Crystal record: Mg2Sn2SSe3 (Pmm2)

Mg2Sn2SSe3 was modelled from Pb2Sn2SSe3 (Pmm2; itself made from PbSe by substitution) by replacing Pb by Mg.

How was it computed?
We optimised the atoms and lattice with plane-wave r2SCAN in our DFT code, keeping the symmetry. We then ran the hybrid HSE06 (VASP) on the result. For comparison we relaxed it with PBEsol (our DFT code).

Computing times, on virtual CPUs of a shared AMD EPYC server
Method | k-points | One run
r2SCAN (our DFT code) | 6×4×3 | 54 s on 1 CPU
PBEsol (our DFT code) | 6×4×3 | 32 s on 1 CPU
MS2 (GPAW) | 6×4×3 | not given
MN15-L (VASP) | 6×4×3 | not given
HSE06 (VASP) | 3×2×2 | not given
HISS (our DFT code) | 4×3×2 | 78 s on 1 CPU
One run is the wall time to compute the 8-atom cell from scratch, at fixed geometry with those k-points, plus any analysis of its bands, orbitals and charges, which differs between methods. Semilocal runs correct the energies, forces and stresses of HISS (our DFT code) for a coarse k-mesh, and a single run's time leaves them out.

A machine-learned potential finds that this structure, once disturbed, distorts and gains at least 8 meV per atom. The formation energy's elemental references include the S8 molecule.

Where are the atoms?
data_Mg2Sn2SSe3
_symmetry_space_group_name_H-M 'Pmm2'
_symmetry_Int_Tables_number 25
_cell_length_a 3.985
_cell_length_b 5.794
_cell_length_c 8.221
_cell_angle_alpha 90
_cell_angle_beta 90
_cell_angle_gamma 90
loop_
_atom_site_label
_atom_site_fract_x
_atom_site_fract_y
_atom_site_fract_z
S1 0.5 0 0.2922
Se1 0 0.5 0.9672
Se2 0.5 0 0.7373
Se3 0 0.5 0.5162
Sn1 0 0 0.9923
Sn2 0.5 0.5 0.2597
Mg1 0.5 0.5 0.7467
Mg2 0 0 0.4885

What is known of its stability?
At 0 K, r2SCAN finds it unstable, with imaginary vibration at the zone centre (down to 100i cm⁻¹).

What does the calculation predict?
Property | r2SCAN | HSE06 | PBEsol
Band gap (eV) | 0.82 | 1.06 | 0.43
Formation energy (eV/atom) | −0.890 | n/a | −0.816
Volume per atom (Å³) | 23.72 | n/a | 23.05
Harmonic-mean electron mass (m_e) | 0.255 | n/a | 0.217
Harmonic-mean hole mass (m_e) | 0.28 | n/a | 0.23
Highest TO phonon at Γ (cm⁻¹) | 243 | n/a | 236

In r2SCAN the gap is indirect; the valence edge is mainly Se p, Sn s and S p; the conduction edge is mainly Sn p.